Relaxed structures: Ca2Cu2ZnO2S2

Biaxial strain was applied to Ca2Cu2ZnO2S2 in the (100) plane. Positive strain is tensile. The atoms and the rest of the lattice relaxed, so that the only stress is the imposed one.

Ca2Cu2ZnO2S2 (I4/mmm), relaxed in r2SCAN (VASP):
{"group": "I4/mmm", "cell": {"a": 3.919, "c": 17.081}, "sites": [["Ca", "4e", 0, 0, 0.4119], ["Cu", "4d", 0, 0.5, 0.25], ["O", "4c", 0, 0.5, 0], ["S", "4e", 0, 0, 0.1686], ["Zn", "2a", 0, 0, 0]]}

Ca2Cu2ZnO2S2 (I4/mmm), relaxed in PBEsol (VASP):
{"group": "I4/mmm", "cell": {"a": 3.902, "c": 16.786}, "sites": [["Ca", "4e", 0, 0, 0.4111], ["Cu", "4d", 0, 0.5, 0.25], ["O", "4c", 0, 0.5, 0], ["S", "4e", 0, 0, 0.1687], ["Zn", "2a", 0, 0, 0]]}

Ca2Cu2ZnO2S2 (I4/mmm), -3% biaxial strain in the (100) plane, relaxed in r2SCAN (VASP):
{"group": "Immm", "cell": {"a": 3.801, "b": 4.004, "c": 16.568}, "sites": [["Ca", "4i", 0, 0, 0.4106], ["Cu", "4j", 0, 0.5, 0.2494], ["O", "2b", 0, 0.5, 0.5], ["O", "2d", 0, 0.5, 0], ["S", "4i", 0, 0, 0.1679], ["Zn", "2a", 0, 0, 0]]}

Ca2Cu2ZnO2S2 (I4/mmm), -3% biaxial strain in the (100) plane, relaxed in PBEsol (VASP):
{"group": "Immm", "cell": {"a": 3.785, "b": 3.987, "c": 16.282}, "sites": [["Ca", "4i", 0, 0, 0.4098], ["Cu", "4j", 0, 0.5, 0.2493], ["O", "2b", 0, 0.5, 0.5], ["O", "2d", 0, 0.5, 0], ["S", "4i", 0, 0, 0.1678], ["Zn", "2a", 0, 0, 0]]}

Ca2Cu2ZnO2S2 (I4/mmm), -1.5% biaxial strain in the (100) plane, relaxed in r2SCAN (VASP):
{"group": "Immm", "cell": {"a": 3.86, "b": 3.96, "c": 16.824}, "sites": [["Ca", "4i", 0, 0, 0.4113], ["Cu", "4j", 0, 0.5, 0.2496], ["O", "2b", 0, 0.5, 0.5], ["O", "2d", 0, 0.5, 0], ["S", "4i", 0, 0, 0.1683], ["Zn", "2a", 0, 0, 0]]}

Ca2Cu2ZnO2S2 (I4/mmm), -1.5% biaxial strain in the (100) plane, relaxed in PBEsol (VASP):
{"group": "Immm", "cell": {"a": 3.844, "b": 3.943, "c": 16.534}, "sites": [["Ca", "4i", 0, 0, 0.4104], ["Cu", "4j", 0, 0.5, 0.2497], ["O", "2b", 0, 0.5, 0.5], ["O", "2d", 0, 0.5, 0], ["S", "4i", 0, 0, 0.1683], ["Zn", "2a", 0, 0, 0]]}

Ca2Cu2ZnO2S2 (I4/mmm), +1.5% biaxial strain in the (100) plane, relaxed in r2SCAN (VASP):
{"group": "Immm", "cell": {"a": 3.88, "b": 3.977, "c": 17.336}, "sites": [["Ca", "4i", 0, 0, 0.4125], ["Cu", "4j", 0, 0.5, 0.25], ["O", "2b", 0, 0.5, 0.5], ["O", "2d", 0, 0.5, 0], ["S", "4i", 0, 0, 0.169], ["Zn", "2a", 0, 0, 0]]}

Ca2Cu2ZnO2S2 (I4/mmm), +1.5% biaxial strain in the (100) plane, relaxed in PBEsol (VASP):
{"group": "Immm", "cell": {"a": 3.864, "b": 3.961, "c": 17.037}, "sites": [["Ca", "4i", 0, 0, 0.4117], ["Cu", "4j", 0, 0.5, 0.2499], ["O", "2b", 0, 0.5, 0.5], ["O", "2d", 0, 0.5, 0], ["S", "4i", 0, 0, 0.1691], ["Zn", "2a", 0, 0, 0]]}

Ca2Cu2ZnO2S2 (I4/mmm), +3% biaxial strain in the (100) plane, relaxed in r2SCAN (VASP):
{"group": "Immm", "cell": {"a": 3.845, "b": 4.036, "c": 17.593}, "sites": [["Ca", "4i", 0, 0, 0.4131], ["Cu", "4j", 0, 0.5, 0.2507], ["O", "2b", 0, 0.5, 0.5], ["O", "2d", 0, 0.5, 0], ["S", "4i", 0, 0, 0.1692], ["Zn", "2a", 0, 0, 0]]}

Ca2Cu2ZnO2S2 (I4/mmm), +3% biaxial strain in the (100) plane, relaxed in PBEsol (VASP):
{"group": "Immm", "cell": {"a": 3.83, "b": 4.019, "c": 17.289}, "sites": [["Ca", "4i", 0, 0, 0.4122], ["Cu", "4j", 0, 0.5, 0.2501], ["O", "2b", 0, 0.5, 0.5], ["O", "2d", 0, 0.5, 0], ["S", "4i", 0, 0, 0.1695], ["Zn", "2a", 0, 0, 0]]}

Ca2Cu2ZnO2S2 (I4/mmm), +3% biaxial strain in the (100) plane, other dimensions held, relaxed in r2SCAN (VASP):
{"group": "Immm", "cell": {"a": 3.919, "b": 4.036, "c": 17.593}, "sites": [["Ca", "4i", 0, 0, 0.4133], ["Cu", "4j", 0, 0.5, 0.2509], ["O", "2b", 0, 0.5, 0.5], ["O", "2d", 0, 0.5, 0], ["S", "4i", 0, 0, 0.1699], ["Zn", "2a", 0, 0, 0]]}

Ca2Cu2ZnO2S2 (I4/mmm), +3% biaxial strain in the (100) plane, other dimensions held, relaxed in PBEsol (VASP):
{"group": "Immm", "cell": {"a": 3.902, "b": 4.019, "c": 17.289}, "sites": [["Ca", "4i", 0, 0, 0.4124], ["Cu", "4j", 0, 0.5, 0.2505], ["O", "2b", 0, 0.5, 0.5], ["O", "2d", 0, 0.5, 0], ["S", "4i", 0, 0, 0.1703], ["Zn", "2a", 0, 0, 0]]}
